Crystal record: ScIn4N5 (I4/m)

The starting structure is that of InN (Fm-3m), with 1/5 of the In replaced by Sc in one ordered arrangement.

Method
VASP relaxed the cell in r2SCAN, with PBE PAW potentials (N, Sc_sv, In_d), a 520 eV cutoff, Gaussian smearing of 0.02 eV. That geometry also served for the hybrid HSE06 (VASP). A copy was also relaxed with PBEsol (VASP) and the machine-learned potential MACE-MPA-0.

Computing times, on virtual CPUs of a shared Intel Xeon server
Method | k-points | One run
r2SCAN (VASP) | 6×6×6 | 5 min on 1 CPU
PBEsol (VASP) | 6×6×6 | 2.2 min on 1 CPU
SCAN+rVV10 (VASP) | 6×6×6 | 7.5 min on 1 CPU
HSE06 (VASP) | 3×3×3 | 4.2 min on 12 CPUs
MACE-MPA-0 | n/a | under 1 s on 1 CPU
One run is the wall time to compute the 10-atom cell from scratch, at fixed geometry with those k-points, plus any analysis of its bands, orbitals and charges, which differs between methods.

Structure
The crystal is tetragonal, I4/m (No. 87), with a = 7.317 Å, c = 4.654 Å. Its sites are N 8h (0.297, 0.098, 0), 2b (0, 0, 1/2); Sc 2a (0, 0, 0); In 8h (0.201, 0.402, 0). Sc has 6 N at 2.29 to 2.33 Å; In has 6 N at 2.31 to 2.33 Å.

Properties
Property | r2SCAN | HSE06 | PBEsol | MACE-MPA-0
Band gap (eV) | 1.12 | 1.63 | 0.75 | n/a
Formation energy (eV/atom) | −0.379 | n/a | −0.276 | −0.162
Volume per atom (Å³) | 12.46 | n/a | 12.33 | 12.71
Bulk modulus (GPa) | n/a | n/a | 185 | 173
Harmonic-mean electron mass (m_e) | 0.147 | n/a | 0.132 | n/a
Harmonic-mean hole mass (m_e) | 0.55 | n/a | 0.54 | n/a
Shear modulus (GPa) | n/a | n/a | 104 | 92
Debye temperature from elasticity (K) | n/a | n/a | 525 | 499
Highest TO phonon at Γ (cm⁻¹) | n/a | n/a | 503 | 462

In r2SCAN the gap is indirect; the valence edge is mainly N p; the conduction edge is mainly In s and N s.

Stability
At 0 K, PBEsol finds no imaginary vibration at the zone centre.